Relaxed structures: WCrB8

Biaxial strain was applied to WCrB8 in the (100) plane. Positive strain is tensile. Indices refer to the conventional cell of the ordered crystal (C2/m). The atoms and the rest of the lattice relaxed, so that the only stress is the imposed one.

WCrB8 (C2/m), relaxed in PBE (GPAW):
{"group": "C2/m", "cell": {"a": 7.474, "b": 2.925, "c": 7.444, "beta": 98.37}, "sites": [["B", "4i", 0.0737, 0.5, 0.2227], ["B", "4i", 0.0738, 0, 0.7407], ["B", "4i", 0.2314, 0.5, 0.0705], ["B", "4i", 0.2323, 0, 0.5841], ["Cr", "2a", 0, 0, 0], ["W", "2d", 0, 0.5, 0.5]]}

WCrB8 (C2/m), -1.5% biaxial strain in the (100) plane, relaxed in PBE (GPAW):
{"group": "C2/m", "cell": {"a": 7.524, "b": 2.881, "c": 7.333, "beta": 98.28}, "sites": [["B", "4i", 0.0735, 0.5, 0.2222], ["B", "4i", 0.0743, 0, 0.7409], ["B", "4i", 0.2318, 0.5, 0.0717], ["B", "4i", 0.2333, 0, 0.5854], ["Cr", "2a", 0, 0, 0], ["W", "2d", 0, 0.5, 0.5]]}

WCrB8 (C2/m), -3% biaxial strain in the (100) plane, relaxed in PBE (GPAW):
{"group": "C2/m", "cell": {"a": 7.576, "b": 2.837, "c": 7.221, "beta": 98.21}, "sites": [["B", "4i", 0.0735, 0.5, 0.2217], ["B", "4i", 0.075, 0, 0.7412], ["B", "4i", 0.2322, 0.5, 0.0729], ["B", "4i", 0.2342, 0, 0.5865], ["Cr", "2a", 0, 0, 0], ["W", "2d", 0, 0.5, 0.5]]}

WCrB8 (C2/m), -4.5% biaxial strain in the (100) plane, relaxed in PBE (GPAW):
{"group": "C2/m", "cell": {"a": 7.632, "b": 2.793, "c": 7.109, "beta": 98.12}, "sites": [["B", "4i", 0.0734, 0.5, 0.2212], ["B", "4i", 0.0757, 0, 0.7416], ["B", "4i", 0.2326, 0.5, 0.0744], ["B", "4i", 0.2351, 0, 0.5879], ["Cr", "2a", 0, 0, 0], ["W", "2d", 0, 0.5, 0.5]]}

WCrB8 (C2/m), -4.5% biaxial strain in the (100) plane, other dimensions held, relaxed in PBE (GPAW):
{"group": "C2/m", "cell": {"a": 7.467, "b": 2.793, "c": 7.109, "beta": 98.0}, "sites": [["B", "4i", 0.0736, 0.5, 0.2213], ["B", "4i", 0.0757, 0, 0.7417], ["B", "4i", 0.2322, 0.5, 0.0729], ["B", "4i", 0.2346, 0, 0.5877], ["Cr", "2a", 0, 0, 0], ["W", "2d", 0, 0.5, 0.5]]}
